Orthorhombic VCr3N4 from first principles

The starting structure is that of CrN (Fm-3m), with 1/4 of the Cr replaced by V in one ordered arrangement.

Method
Structure relaxed by PBE in a DFT program. Relaxed separately: the machine-learned potential PET-OMat-S.

Computing times, on virtual CPUs of a shared Intel Xeon (Granite Rapids) server
Method | k-points | One run
PBE | 13×9×7 | 2.4 min on 2 CPUs
PET-OMat-S | n/a | under 1 s on 1 CPU
One run is the wall time to compute the 8-atom cell from scratch, at fixed geometry with those k-points, plus any analysis of its bands, orbitals and charges, which differs between methods.

A machine-learned potential finds that this structure, once disturbed, distorts and gains at least 29 meV per atom. Bulk VCr3N4 was computed with parallel spins. At its relaxed geometry under PBE, the lower of two antiparallel starts ends about 35 meV per magnetic atom lower, so the moment, gap and stability given are not the ground state's.

Structure
The crystal is orthorhombic (Pmmm). Its primitive cell in fractional coordinates:
a, b, c = 2.95, 4.145, 5.822 Å; α, β, γ = 90°, 90°, 90°
N 0 0.5 0
N 0.5 0 0.2545
N 0 0.5 0.5
N 0.5 0 0.7455
V 0 0 0
Cr 0.5 0.5 0.245
Cr 0 0 0.5
Cr 0.5 0.5 0.755

Stability
At 0 K, PET-OMat-S finds it unstable, with imaginary vibration at the zone centre (down to 89i cm⁻¹).

Properties
Formation energy (eV/atom): PET-OMat-S gives −0.591
Volume per atom (Å³): PET-OMat-S gives 8.76
Bulk modulus (GPa): PET-OMat-S gives 279

The hybrid HSE06 in a DFT program has no result, as its electronic state failed the program's own checks.